Relaxed structures: MnNi3Ga2

Biaxial strain was applied to MnNi3Ga2 in the (0001) plane. Positive strain is tensile. Indices refer to the conventional cell of the ordered crystal (P-3m1). On the cubic axes of the simpler crystal in which Mn and Ga aren't told apart, (0001) is of the type {111}. The atoms and the rest of the lattice relaxed, so that the only stress is the imposed one.

MnNi3Ga2 (P-3m1), spin-polarized, relaxed in r2SCAN+rVV10:
{"group": "P-3m1", "cell": {"a": 4.054, "c": 5.008}, "sites": [["Ga", "2d", "1/3", "2/3", 0.6875], ["Mn", "1a", 0, 0, 0], ["Ni", "1b", 0, 0, 0.5], ["Ni", "2d", "1/3", "2/3", 0.1896]]}

MnNi3Ga2 (P-3m1), spin-polarized, relaxed in HSEsol:
{"group": "P-3m1", "cell": {"a": 4.067, "c": 5.006}, "sites": [["Ga", "2d", "1/3", "2/3", 0.6877], ["Mn", "1a", 0, 0, 0], ["Ni", "1b", 0, 0, 0.5], ["Ni", "2d", "1/3", "2/3", 0.1959]]}

MnNi3Ga2 (P-3m1), spin-polarized, relaxed in HSE06 (doubtful):
{"group": "P-3m1", "cell": {"a": 4.114, "c": 5.072}, "sites": [["Ga", "2d", "1/3", "2/3", 0.6863], ["Mn", "1a", 0, 0, 0], ["Ni", "1b", 0, 0, 0.5], ["Ni", "2d", "1/3", "2/3", 0.1914]]}

MnNi3Ga2 (P-3m1), -1.5% biaxial strain in the (0001) plane, spin-polarized, relaxed in r2SCAN:
{"group": "P-3m1", "cell": {"a": 4.008, "c": 5.077}, "sites": [["Ga", "2d", "1/3", "2/3", 0.6868], ["Mn", "1a", 0, 0, 0], ["Ni", "1b", 0, 0, 0.5], ["Ni", "2d", "1/3", "2/3", 0.1894]]}

MnNi3Ga2 (P-3m1), -1.5% biaxial strain in the (0001) plane, spin-polarized, relaxed in PBEsol:
{"group": "P-3m1", "cell": {"a": 3.976, "c": 5.037}, "sites": [["Ga", "2d", "1/3", "2/3", 0.6854], ["Mn", "1a", 0, 0, 0], ["Ni", "1b", 0, 0, 0.5], ["Ni", "2d", "1/3", "2/3", 0.1802]]}

MnNi3Ga2 (P-3m1), -1.5% biaxial strain in the (0001) plane, spin-polarized, relaxed in r2SCAN+rVV10:
{"group": "P-3m1", "cell": {"a": 3.994, "c": 5.055}, "sites": [["Ga", "2d", "1/3", "2/3", 0.6858], ["Mn", "1a", 0, 0, 0], ["Ni", "1b", 0, 0, 0.5], ["Ni", "2d", "1/3", "2/3", 0.1874]]}

MnNi3Ga2 (P-3m1), -1.5% biaxial strain in the (0001) plane, spin-polarized, relaxed in HSEsol:
{"group": "P-3m1", "cell": {"a": 4.005, "c": 5.054}, "sites": [["Ga", "2d", "1/3", "2/3", 0.6888], ["Mn", "1a", 0, 0, 0], ["Ni", "1b", 0, 0, 0.5], ["Ni", "2d", "1/3", "2/3", 0.2011]]}

MnNi3Ga2 (P-3m1), -1.5% biaxial strain in the (0001) plane, spin-polarized, relaxed in HSE06 (doubtful):
{"group": "P-3m1", "cell": {"a": 4.054, "c": 5.132}, "sites": [["Ga", "2d", "1/3", "2/3", 0.6801], ["Mn", "1a", 0, 0, 0], ["Ni", "1b", 0, 0, 0.5], ["Ni", "2d", "1/3", "2/3", 0.1811]]}

MnNi3Ga2 (P-3m1), -0.75% biaxial strain in the (0001) plane, spin-polarized, relaxed in r2SCAN:
{"group": "P-3m1", "cell": {"a": 4.038, "c": 5.052}, "sites": [["Ga", "2d", "1/3", "2/3", 0.6877], ["Mn", "1a", 0, 0, 0], ["Ni", "1b", 0, 0, 0.5], ["Ni", "2d", "1/3", "2/3", 0.1905]]}

MnNi3Ga2 (P-3m1), -0.75% biaxial strain in the (0001) plane, spin-polarized, relaxed in PBEsol:
{"group": "P-3m1", "cell": {"a": 4.006, "c": 5.012}, "sites": [["Ga", "2d", "1/3", "2/3", 0.6862], ["Mn", "1a", 0, 0, 0], ["Ni", "1b", 0, 0, 0.5], ["Ni", "2d", "1/3", "2/3", 0.1815]]}

MnNi3Ga2 (P-3m1), -0.75% biaxial strain in the (0001) plane, spin-polarized, relaxed in r2SCAN+rVV10:
{"group": "P-3m1", "cell": {"a": 4.024, "c": 5.031}, "sites": [["Ga", "2d", "1/3", "2/3", 0.6867], ["Mn", "1a", 0, 0, 0], ["Ni", "1b", 0, 0, 0.5], ["Ni", "2d", "1/3", "2/3", 0.1886]]}

MnNi3Ga2 (P-3m1), -0.75% biaxial strain in the (0001) plane, spin-polarized, relaxed in HSE06 (doubtful):
{"group": "P-3m1", "cell": {"a": 4.085, "c": 5.101}, "sites": [["Ga", "2d", "1/3", "2/3", 0.6833], ["Mn", "1a", 0, 0, 0], ["Ni", "1b", 0, 0, 0.5], ["Ni", "2d", "1/3", "2/3", 0.1867]]}

MnNi3Ga2 (P-3m1), +0.75% biaxial strain in the (0001) plane, spin-polarized, relaxed in r2SCAN:
{"group": "P-3m1", "cell": {"a": 4.099, "c": 5.007}, "sites": [["Ga", "2d", "1/3", "2/3", 0.6894], ["Mn", "1a", 0, 0, 0], ["Ni", "1b", 0, 0, 0.5], ["Ni", "2d", "1/3", "2/3", 0.1923]]}

MnNi3Ga2 (P-3m1), +0.75% biaxial strain in the (0001) plane, spin-polarized, relaxed in PBEsol:
{"group": "P-3m1", "cell": {"a": 4.067, "c": 4.968}, "sites": [["Ga", "2d", "1/3", "2/3", 0.6879], ["Mn", "1a", 0, 0, 0], ["Ni", "1b", 0, 0, 0.5], ["Ni", "2d", "1/3", "2/3", 0.1841]]}

MnNi3Ga2 (P-3m1), +0.75% biaxial strain in the (0001) plane, spin-polarized, relaxed in r2SCAN+rVV10:
{"group": "P-3m1", "cell": {"a": 4.085, "c": 4.987}, "sites": [["Ga", "2d", "1/3", "2/3", 0.6883], ["Mn", "1a", 0, 0, 0], ["Ni", "1b", 0, 0, 0.5], ["Ni", "2d", "1/3", "2/3", 0.1905]]}

MnNi3Ga2 (P-3m1), +0.75% biaxial strain in the (0001) plane, spin-polarized, relaxed in HSEsol (doubtful):
{"group": "P-3m1", "cell": {"a": 4.097, "c": 4.986}, "sites": [["Ga", "2d", "1/3", "2/3", 0.6874], ["Mn", "1a", 0, 0, 0], ["Ni", "1b", 0, 0, 0.5], ["Ni", "2d", "1/3", "2/3", 0.1945]]}

MnNi3Ga2 (P-3m1), +0.75% biaxial strain in the (0001) plane, spin-polarized, relaxed in HSE06 (doubtful):
{"group": "P-3m1", "cell": {"a": 4.146, "c": 5.045}, "sites": [["Ga", "2d", "1/3", "2/3", 0.6877], ["Mn", "1a", 0, 0, 0], ["Ni", "1b", 0, 0, 0.5], ["Ni", "2d", "1/3", "2/3", 0.1934]]}

MnNi3Ga2 (P-3m1), +1.5% biaxial strain in the (0001) plane, spin-polarized, relaxed in r2SCAN:
{"group": "P-3m1", "cell": {"a": 4.13, "c": 4.987}, "sites": [["Ga", "2d", "1/3", "2/3", 0.6902], ["Mn", "1a", 0, 0, 0], ["Ni", "1b", 0, 0, 0.5], ["Ni", "2d", "1/3", "2/3", 0.1931]]}

MnNi3Ga2 (P-3m1), +1.5% biaxial strain in the (0001) plane, spin-polarized, relaxed in PBEsol:
{"group": "P-3m1", "cell": {"a": 4.097, "c": 4.948}, "sites": [["Ga", "2d", "1/3", "2/3", 0.6887], ["Mn", "1a", 0, 0, 0], ["Ni", "1b", 0, 0, 0.5], ["Ni", "2d", "1/3", "2/3", 0.1853]]}

MnNi3Ga2 (P-3m1), +1.5% biaxial strain in the (0001) plane, spin-polarized, relaxed in r2SCAN+rVV10:
{"group": "P-3m1", "cell": {"a": 4.115, "c": 4.967}, "sites": [["Ga", "2d", "1/3", "2/3", 0.689], ["Mn", "1a", 0, 0, 0], ["Ni", "1b", 0, 0, 0.5], ["Ni", "2d", "1/3", "2/3", 0.1913]]}

MnNi3Ga2 (P-3m1), +1.5% biaxial strain in the (0001) plane, spin-polarized, relaxed in HSEsol (doubtful):
{"group": "P-3m1", "cell": {"a": 4.127, "c": 4.967}, "sites": [["Ga", "2d", "1/3", "2/3", 0.6877], ["Mn", "1a", 0, 0, 0], ["Ni", "1b", 0, 0, 0.5], ["Ni", "2d", "1/3", "2/3", 0.1941]]}

MnNi3Ga2 (P-3m1), +1.5% biaxial strain in the (0001) plane, spin-polarized, relaxed in HSE06 (doubtful):
{"group": "P-3m1", "cell": {"a": 4.177, "c": 5.028}, "sites": [["Ga", "2d", "1/3", "2/3", 0.6884], ["Mn", "1a", 0, 0, 0], ["Ni", "1b", 0, 0, 0.5], ["Ni", "2d", "1/3", "2/3", 0.1938]]}

MnNi3Ga2 (P-3m1), +1.5% biaxial strain in the (0001) plane, other dimensions held, spin-polarized, relaxed in r2SCAN:
{"group": "P-3m1", "cell": {"a": 4.13, "c": 5.029}, "sites": [["Ga", "2d", "1/3", "2/3", 0.6913], ["Mn", "1a", 0, 0, 0], ["Ni", "1b", 0, 0, 0.5], ["Ni", "2d", "1/3", "2/3", 0.1952]]}

MnNi3Ga2 (P-3m1), +1.5% biaxial strain in the (0001) plane, other dimensions held, spin-polarized, relaxed in PBEsol:
{"group": "P-3m1", "cell": {"a": 4.097, "c": 4.989}, "sites": [["Ga", "2d", "1/3", "2/3", 0.6891], ["Mn", "1a", 0, 0, 0], ["Ni", "1b", 0, 0, 0.5], ["Ni", "2d", "1/3", "2/3", 0.1857]]}

MnNi3Ga2 (P-3m1), +1.5% biaxial strain in the (0001) plane, other dimensions held, spin-polarized, relaxed in r2SCAN+rVV10:
{"group": "P-3m1", "cell": {"a": 4.115, "c": 5.008}, "sites": [["Ga", "2d", "1/3", "2/3", 0.69], ["Mn", "1a", 0, 0, 0], ["Ni", "1b", 0, 0, 0.5], ["Ni", "2d", "1/3", "2/3", 0.1929]]}

MnNi3Ga2 (P-3m1), +1.5% biaxial strain in the (0001) plane, other dimensions held, spin-polarized, relaxed in HSEsol:
{"group": "P-3m1", "cell": {"a": 4.127, "c": 5.006}, "sites": [["Ga", "2d", "1/3", "2/3", 0.6881], ["Mn", "1a", 0, 0, 0], ["Ni", "1b", 0, 0, 0.5], ["Ni", "2d", "1/3", "2/3", 0.1952]]}

MnNi3Ga2 (P-3m1), +1.5% biaxial strain in the (0001) plane, other dimensions held, spin-polarized, relaxed in HSE06 (doubtful):
{"group": "P-3m1", "cell": {"a": 4.177, "c": 5.068}, "sites": [["Ga", "2d", "1/3", "2/3", 0.6887], ["Mn", "1a", 0, 0, 0], ["Ni", "1b", 0, 0, 0.5], ["Ni", "2d", "1/3", "2/3", 0.195]]}
